InScPt2Ga2 (P-3m1)

InScPt2Ga2 was built from MgScPt2Ga2 (P-3m1) by replacing Mg by In.

r2SCAN: meta-GGA DFT (VASP), gave the structure
HSE06: hybrid DFT (VASP), at the r2SCAN geometry
PBEsol: plane-wave DFT (GPAW), relaxed for itself
RPA@r2SCAN: random-phase approximation (VASP), at the r2SCAN geometry

Computing times, on virtual CPUs of a shared Intel Xeon server
Method | k-points | One run
r2SCAN (VASP) | 10×10×6 | not given
r2SCAN (GPAW) | 10×10×6 | 2.5 min on 6 CPUs
PBEsol (GPAW) | 10×10×6 | 1.8 min on 2 CPUs
SCAN (VASP) | 10×10×6 | not given
r2SCAN-L (VASP) | 10×10×6 | not given
HSE06 (VASP) | 8×8×6 | not given
HSEsol (VASP) | 8×8×6 | not given
RPA@r2SCAN (VASP) | n/a | not given
One run is the wall time to compute the 6-atom cell from scratch, at fixed geometry with those k-points, plus any analysis of its bands, orbitals and charges, which differs between methods. HSE06 (VASP) takes its exact exchange from every second k-point along each axis. HSEsol (VASP) takes its exact exchange from every second k-point along each axis. The RPA's time for a cell covers about twenty starts of its program, on the primitive cell and several k-meshes, which count as one run.

A machine-learned potential finds that this structure, once disturbed, distorts and gains at least 65 meV per atom. The RPA's numerical error is about 5 meV per atom in a crystal with a clear gap and 15 in one without, or at times three times that, so it doesn't resolve smaller differences. HSE06 tends to make a metal's bands too wide and its moments too large, so a GGA is often nearer to measurement. The density of states is a broadened average over interpolated bands, and can be 20% or more from the value at the Fermi level itself.

data_InScPt2Ga2
_symmetry_space_group_name_H-M 'P-3m1'
_symmetry_Int_Tables_number 164
_cell_length_a 4.39
_cell_length_b 4.39
_cell_length_c 6.252
_cell_angle_alpha 90
_cell_angle_beta 90
_cell_angle_gamma 120
loop_
_atom_site_label
_atom_site_fract_x
_atom_site_fract_y
_atom_site_fract_z
In1 0 0 0.5
Sc1 0 0 0
Ga1 0.6667 0.3333 0.2176
Pt1 0.3333 0.6667 0.242

Property | r2SCAN | HSE06 | PBEsol | RPA@r2SCAN
Formation energy (eV/atom) | −0.796 | n/a | −0.747 | −0.762
Volume per atom (Å³) | 17.39 | n/a | 16.98 | n/a
Density of states at E_F (states/eV per atom) | 0.41 | 0.33 | 0.45 | n/a

It has no band gap in r2SCAN. It has none in HSE06 or HSEsol either.

At 0 K, the machine-learned potential PET-MAD-S 1.6 finds it unstable, with imaginary vibration in a supercell of 48 atoms (down to 48i cm⁻¹).